Relaxed structures: GaVTe4

A uniaxial stress strained GaVTe4 along [001]. Positive strain is tensile. Indices refer to the conventional cell of the ordered crystal (P2/m). The atoms and the rest of the lattice relaxed, so that the only stress is the imposed one.

GaVTe4 (P2/m), -0.5% uniaxial strain along [001], spin-polarized, relaxed in PBE+D3(BJ):
{"group": "P2/m", "cell": {"a": 6.333, "b": 3.366, "c": 7.235, "beta": 96.22}, "sites": [["Ga", "1h", 0.5, 0.5, 0.5], ["Te", "2m", 0.2259, 0, 0.6843], ["Te", "2n", 0.2423, 0.5, 0.1552], ["V", "1d", 0.5, 0, 0]]}

GaVTe4 (P2/m), -1% uniaxial strain along [001], spin-polarized, relaxed in PBE+D3(BJ):
{"group": "P2/m", "cell": {"a": 6.335, "b": 3.376, "c": 7.199, "beta": 96.03}, "sites": [["Ga", "1h", 0.5, 0.5, 0.5], ["Te", "2m", 0.2265, 0, 0.6839], ["Te", "2n", 0.2419, 0.5, 0.1551], ["V", "1d", 0.5, 0, 0]]}

GaVTe4 (P2/m), -1.5% uniaxial strain along [001], spin-polarized, relaxed in PBE+D3(BJ):
{"group": "P2/m", "cell": {"a": 6.342, "b": 3.383, "c": 7.163, "beta": 95.84}, "sites": [["Ga", "1h", 0.5, 0.5, 0.5], ["Te", "2m", 0.227, 0, 0.6835], ["Te", "2n", 0.2416, 0.5, 0.1553], ["V", "1d", 0.5, 0, 0]]}

GaVTe4 (P2/m), -1.5% uniaxial strain along [001], other dimensions held, spin-polarized, relaxed in PBE+D3(BJ):
{"group": "P2/m", "cell": {"a": 6.338, "b": 3.351, "c": 7.163, "beta": 96.32}, "sites": [["Ga", "1h", 0.5, 0.5, 0.5], ["Te", "2m", 0.225, 0, 0.6832], ["Te", "2n", 0.2412, 0.5, 0.1549], ["V", "1d", 0.5, 0, 0]]}
